Relaxed structures: Hf2ZrSe4Te2

The amount of Sb in Hf2ZrSe4Te2 was varied, by putting it in place of one Se atom (next to 2 Hf and 1 Zr) in cells of 27, 18 and 9 atoms. In each cell the atoms and the lattice relaxed.

Sb substituting for Se (next to 2 Hf and 1 Zr) in Hf2ZrSe4Te2 (C2/m), 8.33% Sb, relaxed in PBE+D3(BJ) (VASP):
27
Lattice="-2.6336 0 8.6126 7.1485 -5.6494 0.0847 7.1485 5.6494 0.0847" pbc="T T T"
Zr 7.142 0 0.107
Sb 9.837 0 1.135
Se 2.411 -1.875 1.19
Se 2.411 1.875 1.19
Se 6.21 -1.894 1.768
Se 13.354 0 1.845
Se 6.21 1.894 1.768
Hf 1.465 0 2.801
Hf 8.599 -1.904 2.909
Hf 8.599 1.904 2.909
Te 4.086 -3.767 3.989
Te 4.08 0 4.004
Te 4.086 3.767 3.989
Te 7.551 -3.772 4.801
Te 7.557 0 4.804
Te 7.551 3.772 4.801
Hf 3.03 -1.879 5.91
Hf 3.03 1.879 5.91
Hf 10.178 0 5.973
Se -1.715 0 6.925
Se 5.436 -1.893 7.013
Se 5.436 1.893 7.013
Se 2.085 0 7.514
Se 9.24 -1.875 7.607
Se 9.24 1.875 7.607
Zr 4.516 -3.767 8.692
Zr 4.516 3.767 8.692

Sb substituting for Se (next to 2 Hf and 1 Zr) in Hf2ZrSe4Te2 (C2/m), 12.5% Sb, relaxed in PBE+D3(BJ) (VASP):
18
Lattice="-7.1375 1.8735 -0.0815 0.0065 7.5187 0.005 2.6359 3.7559 -8.6237" pbc="T T T"
Zr -4.502 7.504 -8.687
Sb -1.81 7.517 -7.642
Se -2.091 11.27 -7.506
Se 1.688 3.75 -6.941
Se 1.683 7.519 -6.945
Hf -3.066 5.612 -5.872
Hf -3.064 9.41 -5.879
Te -0.43 5.65 -4.706
Te -0.431 9.388 -4.702
Te -4.116 3.752 -3.977
Te -4.101 7.513 -3.977
Hf -1.473 3.752 -2.797
Hf -1.479 7.522 -2.784
Se -6.208 5.639 -1.772
Se -6.212 9.382 -1.764
Se -2.427 1.892 -1.176
Se -2.423 5.625 -1.172
Zr 0.005 5.638 -0.003

Sb substituting for Se (next to 2 Hf and 1 Zr) in Hf2ZrSe4Te2 (C2/m), 25% Sb, relaxed in PBE+D3(BJ) (VASP):
9
Lattice="0 -3.7328 0 -7.1356 1.8664 -0.0385 2.6861 0 -8.6868" pbc="T T T"
Zr 2.656 -1.866 -8.684
Sb -1.757 0 -7.645
Se 1.697 0 -7.007
Hf -3.075 -1.866 -5.852
Te -0.417 -1.866 -4.715
Te -4.11 0 -3.97
Hf -1.464 0 -2.804
Se -6.203 -1.866 -1.727
Se -2.437 -1.866 -1.183
